Relaxed structures: Zr2S2SeTe

Biaxial strain was applied to a sheet of Zr2S2SeTe in its plane. Positive strain is tensile. Only the atoms relaxed in the strained cells.

A sheet of Zr2S2SeTe, relaxed in PBE:
6
Lattice="6.5578 0 0 0 3.7807 0 0 0 16.3197" pbc="T T F"
S 1.078 1.89 6.533
S 4.39 0 6.558
Zr 0.027 0 7.883
Zr 3.252 1.89 7.886
Se 2.195 0 9.517
Te 5.453 1.89 9.826

A sheet of Zr2S2SeTe, +1.5% biaxial strain in its plane, relaxed in PBE:
6
Lattice="6.6564 0 0 0 3.8376 0 0 0 16.3197" pbc="T T F"
S 4.456 0 6.588
S 1.093 1.919 6.561
Zr 0.027 0 7.881
Zr 3.299 1.919 7.883
Se 2.228 0 9.491
Te 5.537 1.919 9.798

A sheet of Zr2S2SeTe, +3% biaxial strain in its plane, relaxed in PBE:
6
Lattice="6.7548 0 0 0 3.8943 0 0 0 16.3197" pbc="T T F"
S 4.523 0 6.618
S 1.108 1.947 6.589
Zr 0.029 0 7.879
Zr 3.347 1.947 7.88
Se 2.261 0 9.464
Te 5.619 1.947 9.772

A sheet of Zr2S2SeTe, +6% biaxial strain in its plane, relaxed in PBE:
6
Lattice="6.9515 0 0 0 4.0077 0 0 0 16.3197" pbc="T T F"
S 1.136 2.004 6.647
S 4.658 0 6.679
Zr 0.034 0 7.875
Zr 3.441 2.004 7.873
Se 2.328 0 9.408
Te 5.782 2.004 9.722
